Relaxed structures: Hf2ZrTaN4

In Hf2ZrTaN4, every Ta atom was replaced by V or W. Each began in the structure of Hf2ZrTaN4, and the atoms and the lattice relaxed within its symmetry.

Hf2ZrTaN4 (P3m1), relaxed in PBEsol (our DFT code):
{"group": "P3m1", "cell": {"a": 3.085, "c": 10.892}, "sites": [["Hf", "1a", 0, 0, 0.1235], ["Hf", "1b", "1/3", "2/3", 0.8757], ["N", "1c", "2/3", "1/3", 0.0013], ["N", "1c", "2/3", "1/3", 0.2539], ["N", "1c", "2/3", "1/3", 0.4925], ["N", "1c", "2/3", "1/3", 0.7525], ["Ta", "1b", "1/3", "2/3", 0.3743], ["Zr", "1a", 0, 0, 0.6263]]}

Hf2ZrTaN4 (P3m1), relaxed in mBEEF (VASP):
{"group": "P3m1", "cell": {"a": 3.078, "c": 10.911}, "sites": [["Hf", "1a", 0, 0, 0.1228], ["Hf", "1b", "1/3", "2/3", 0.8765], ["N", "1c", "2/3", "1/3", 0.0016], ["N", "1c", "2/3", "1/3", 0.2526], ["N", "1c", "2/3", "1/3", 0.4917], ["N", "1c", "2/3", "1/3", 0.7545], ["Ta", "1b", "1/3", "2/3", 0.3735], ["Zr", "1a", 0, 0, 0.6268]]}

Hf2ZrTaN4 (P3m1), relaxed in r2SCAN+SOC (our DFT code):
{"group": "P3m1", "cell": {"a": 3.1, "c": 10.971}, "sites": [["Hf", "1a", 0, 0, 0.1231], ["Hf", "1b", "1/3", "2/3", 0.876], ["N", "1c", "2/3", "1/3", 0.0013], ["N", "1c", "2/3", "1/3", 0.2532], ["N", "1c", "2/3", "1/3", 0.4923], ["N", "1c", "2/3", "1/3", 0.7536], ["Ta", "1b", "1/3", "2/3", 0.3739], ["Zr", "1a", 0, 0, 0.6266]]}

Hf2ZrVN4 (P3m1), relaxed in PBEsol (our DFT code):
{"group": "P3m1", "cell": {"a": 3.049, "c": 10.7}, "sites": [["Hf", "1a", 0, 0, 0.1309], ["Hf", "1b", "1/3", "2/3", 0.8757], ["N", "1c", "2/3", "1/3", 0.0035], ["N", "1c", "2/3", "1/3", 0.2605], ["N", "1c", "2/3", "1/3", 0.486], ["N", "1c", "2/3", "1/3", 0.7498], ["V", "1b", "1/3", "2/3", 0.3746], ["Zr", "1a", 0, 0, 0.619]]}

Hf2ZrVN4 (P3m1), relaxed in mBEEF (VASP):
{"group": "P3m1", "cell": {"a": 3.049, "c": 10.735}, "sites": [["Hf", "1a", 0, 0, 0.1298], ["Hf", "1b", "1/3", "2/3", 0.8768], ["N", "1c", "2/3", "1/3", 0.0034], ["N", "1c", "2/3", "1/3", 0.2575], ["N", "1c", "2/3", "1/3", 0.4869], ["N", "1c", "2/3", "1/3", 0.7525], ["V", "1b", "1/3", "2/3", 0.373], ["Zr", "1a", 0, 0, 0.6201]]}

Hf2ZrVN4 (P3m1), relaxed in r2SCAN+SOC (our DFT code):
{"group": "P3m1", "cell": {"a": 3.068, "c": 10.775}, "sites": [["Hf", "1a", 0, 0, 0.1305], ["Hf", "1b", "1/3", "2/3", 0.876], ["N", "1c", "2/3", "1/3", 0.0032], ["N", "1c", "2/3", "1/3", 0.2591], ["N", "1c", "2/3", "1/3", 0.4865], ["N", "1c", "2/3", "1/3", 0.751], ["V", "1b", "1/3", "2/3", 0.3745], ["Zr", "1a", 0, 0, 0.6194]]}

Hf2ZrWN4 (P3m1), relaxed in PBEsol (our DFT code):
{"group": "P3m1", "cell": {"a": 3.046, "c": 11.035}, "sites": [["Hf", "1a", 0, 0, 0.1211], ["Hf", "1b", "1/3", "2/3", 0.876], ["N", "1c", "2/3", "1/3", 0.001], ["N", "1c", "2/3", "1/3", 0.2592], ["N", "1c", "2/3", "1/3", 0.4868], ["N", "1c", "2/3", "1/3", 0.7532], ["W", "1b", "1/3", "2/3", 0.3745], ["Zr", "1a", 0, 0, 0.6283]]}

Hf2ZrWN4 (P3m1), relaxed in mBEEF (VASP):
{"group": "P3m1", "cell": {"a": 3.036, "c": 11.106}, "sites": [["Hf", "1a", 0, 0, 0.1192], ["Hf", "1b", "1/3", "2/3", 0.8769], ["N", "1c", "2/3", "1/3", 0.001], ["N", "1c", "2/3", "1/3", 0.259], ["N", "1c", "2/3", "1/3", 0.4845], ["N", "1c", "2/3", "1/3", 0.7561], ["W", "1b", "1/3", "2/3", 0.3733], ["Zr", "1a", 0, 0, 0.63]]}

Hf2ZrWN4 (P3m1), relaxed in r2SCAN+SOC (our DFT code):
{"group": "P3m1", "cell": {"a": 3.058, "c": 11.149}, "sites": [["Hf", "1a", 0, 0, 0.12], ["Hf", "1b", "1/3", "2/3", 0.8764], ["N", "1c", "2/3", "1/3", 0.0005], ["N", "1c", "2/3", "1/3", 0.2593], ["N", "1c", "2/3", "1/3", 0.4855], ["N", "1c", "2/3", "1/3", 0.7552], ["W", "1b", "1/3", "2/3", 0.3739], ["Zr", "1a", 0, 0, 0.6291]]}

Hf2ZrVN4 (P3m1), held on the lattice of Hf2ZrTaN4, relaxed in r2SCAN (our DFT code):
{"group": "P3m1", "cell": {"a": 3.101, "c": 10.976}, "sites": [["Hf", "1a", 0, 0, 0.1301], ["Hf", "1b", "1/3", "2/3", 0.8759], ["N", "1c", "2/3", "1/3", 0.0028], ["N", "1c", "2/3", "1/3", 0.2584], ["N", "1c", "2/3", "1/3", 0.4869], ["N", "1c", "2/3", "1/3", 0.7516], ["V", "1b", "1/3", "2/3", 0.3746], ["Zr", "1a", 0, 0, 0.6197]]}

Hf2ZrVN4 (P3m1), held on the lattice of Hf2ZrTaN4, relaxed in PBEsol (our DFT code):
{"group": "P3m1", "cell": {"a": 3.085, "c": 10.892}, "sites": [["Hf", "1a", 0, 0, 0.1305], ["Hf", "1b", "1/3", "2/3", 0.8757], ["N", "1c", "2/3", "1/3", 0.0032], ["N", "1c", "2/3", "1/3", 0.2598], ["N", "1c", "2/3", "1/3", 0.4864], ["N", "1c", "2/3", "1/3", 0.7503], ["V", "1b", "1/3", "2/3", 0.3747], ["Zr", "1a", 0, 0, 0.6194]]}

Hf2ZrVN4 (P3m1), held on the lattice of Hf2ZrTaN4, relaxed in mBEEF (VASP):
{"group": "P3m1", "cell": {"a": 3.078, "c": 10.911}, "sites": [["Hf", "1a", 0, 0, 0.1294], ["Hf", "1b", "1/3", "2/3", 0.8763], ["N", "1c", "2/3", "1/3", 0.0027], ["N", "1c", "2/3", "1/3", 0.2567], ["N", "1c", "2/3", "1/3", 0.4873], ["N", "1c", "2/3", "1/3", 0.7527], ["V", "1b", "1/3", "2/3", 0.3745], ["Zr", "1a", 0, 0, 0.6204]]}

Hf2ZrVN4 (P3m1), held on the lattice of Hf2ZrTaN4, relaxed in r2SCAN+SOC (our DFT code):
{"group": "P3m1", "cell": {"a": 3.1, "c": 10.971}, "sites": [["Hf", "1a", 0, 0, 0.1301], ["Hf", "1b", "1/3", "2/3", 0.876], ["N", "1c", "2/3", "1/3", 0.0029], ["N", "1c", "2/3", "1/3", 0.2583], ["N", "1c", "2/3", "1/3", 0.4868], ["N", "1c", "2/3", "1/3", 0.7516], ["V", "1b", "1/3", "2/3", 0.3746], ["Zr", "1a", 0, 0, 0.6197]]}
